Pb4GeSn3 (P2)

This crystal was modelled from Si4GeSn3 (P2; itself made from GeSi7 by substitution) by replacing Si by Pb.

Method
Structure relaxed by r2SCAN in the program VASP. Relaxed separately: PBEsol (GPAW), the machine-learned potential PET-OMat-S and revTPSS (VASP).

Computing times, on virtual CPUs of a shared server
Method | k-points | One run
r2SCAN (VASP) | 6×5×6 | not given
r2SCAN (GPAW) | 6×5×6 | 4.9 min on 8 CPUs
PBEsol (GPAW) | 6×5×6 | 2.2 min on 8 CPUs
revTPSS (VASP) | 6×5×6 | not given
PET-OMat-S | n/a | under 1 s on 1 CPU
One run is the wall time to compute the 8-atom cell from scratch, at fixed geometry with those k-points, plus any analysis of its bands, orbitals and charges, which differs between methods.

The density of states is a broadened average over interpolated bands, and can be 20% or more from the value at the Fermi level itself.

Structure
The crystal is monoclinic (P2). Its primitive cell in fractional coordinates:
a, b, c = 6.619, 6.659, 6.686 Å; α, β, γ = 90°, 90.2°, 90°
Pb 0 0.5073 0.5
Pb 0.5 0.992 0.5
Pb 0.7578 0.2408 0.2362
Pb 0.2422 0.2408 0.7638
Ge 0 0.9943 0
Sn 0.24 0.7585 0.2337
Sn 0.5 0.5076 0
Sn 0.76 0.7585 0.7663

Properties
Formation energy (eV/atom): r2SCAN gives 0.145, PBEsol gives 0.195, PET-OMat-S gives 0.186, revTPSS gives 0.266
Volume per atom (Å³): r2SCAN gives 36.84, PBEsol gives 36.02, PET-OMat-S gives 38.29, revTPSS gives 36.76
Density of states at E_F (states/eV per atom): r2SCAN gives 0.16, PBEsol gives 0.19, revTPSS gives 0.19
Highest phonon at Γ (cm⁻¹): PET-OMat-S gives 179

It has no band gap in r2SCAN, and the states at the Fermi level are mainly Pb p and Sn p.

Stability
At 0 K, local-orbital LDA in the program SIESTA finds a vibration that is very soft or unstable. In r2SCAN it is unstable against its elements.